Orthorhombic CuHg2BSe2S2 from first principles

CuHg2BSe2S2 was built from AgHg2BS4 (Pmn21) by replacing 50% of the S by Se in an ordered pattern, then replacing Ag by Cu.

The geometry is from PBEsol (our DFT code, 420 eV cutoff) under symmetry constraints. Values from the hybrid HSE06 (our DFT code) and the machine-learned potential SevenNet-l3i5 follow a separate relaxation.

Computing times, on virtual CPUs of a shared AMD EPYC server
Method | k-points | One run
PBEsol (our DFT code) | 4×5×5 | 2.3 min on 1 CPU
HLE17 (VASP) | 4×5×5 | not given
r2SCAN (our DFT code) | 4×5×5 | 56 s on 2 CPUs
HSE06 (our DFT code) | 4×5×5 | 83 s on 8 CPUs
SevenNet-l3i5 | n/a | under 1 s on 1 CPU
One run is the wall time to compute the 16-atom cell from scratch, at fixed geometry with those k-points, plus any analysis of its bands, orbitals and charges, which differs between methods.

Spin-orbit coupling is left out of the properties listed below, though the crystal holds Hg. The formation energy's elemental references include the S8 molecule.

The crystal is orthorhombic (Pmn21). Its primitive cell in extended XYZ format, in Å:
16
Lattice="7.5769 0 0 0 6.7917 0 0 0 6.3446" pbc="T T T"
B 0 1.106 3.25
B 3.788 5.686 0.078
S 0 6.215 2.343
S 3.788 0.577 5.515
S 0 1.031 5.167
S 3.788 5.761 1.995
Se 1.764 2.077 2.677
Se 2.025 4.714 5.849
Se 5.813 2.077 2.677
Se 5.552 4.714 5.849
Cu 0 5.97 0.084
Cu 3.788 0.821 3.256
Hg 1.824 4.676 3.24
Hg 1.964 2.115 0.068
Hg 5.752 4.676 3.24
Hg 5.613 2.115 0.068

At 0 K, PBEsol finds no imaginary vibration at the zone centre.

Property | PBEsol | HSE06 | SevenNet-l3i5
Band gap (eV) | 0.20 | 1.23 | n/a
Formation energy (eV/atom) | −0.223 | −0.296 | −0.188
Volume per atom (Å³) | 20.41 | 21.06 | 21.85
Bulk modulus (GPa) | 72 | n/a | 60
Harmonic-mean electron mass (m_e) | n/a | 0.126 | n/a
Harmonic-mean hole mass (m_e) | n/a | 0.31 | n/a

The PBEsol gap is so narrow that the bands may be crossed or inverted.